Crystal record: FeNi5 (P-3m1)

The starting structure is that of Ni (Fm-3m), with 1/6 of the Ni replaced by Fe in one ordered arrangement.

PBE: plane-wave DFT (VASP), gave the structure
PET-OMat-S: machine-learned potential, relaxed for itself

Computing times, on virtual CPUs of a shared server
Method | k-points | One run
PBE (VASP) | 19×19×3 | 3.2 min on 8 CPUs
PET-OMat-S | n/a | under 1 s on 1 CPU
One run is the wall time to compute the 6-atom cell from scratch, at fixed geometry with those k-points, plus any analysis of its bands, orbitals and charges, which differs between methods.

The density of states is a broadened average over interpolated bands, and can be 20% or more from the value at the Fermi level itself. The spins were started parallel, and another order may lie lower.

Property | PBE | PET-OMat-S
Formation energy (eV/atom) | −0.006 | −0.008
Spin moment per atom (μB) | 0.95 | n/a
Volume per atom (Å³) | 11.02 | 10.91
Bulk modulus (GPa) | n/a | 175
Density of states at E_F (states/eV per atom) | 1.37 | n/a

It has no band gap in PBE, and the states at the Fermi level are mainly Ni d. PBE in the program GPAW has no result, as it didn't converge within the allowed steps.

At 0 K, PET-OMat-S finds no imaginary vibration at the zone centre.

The crystal is trigonal (P-3m1). Its primitive cell in POSCAR format:
FeNi5
1.0
0 1.2476 -2.1609
0 1.2476 2.1609
12.2583 0 0
Fe Ni
1 5
Direct
0 0 0
0.6667 0.3333 0.8326
0.3333 0.6667 0.6652
0 0 0.5
0.6667 0.3333 0.3348
0.3333 0.6667 0.1674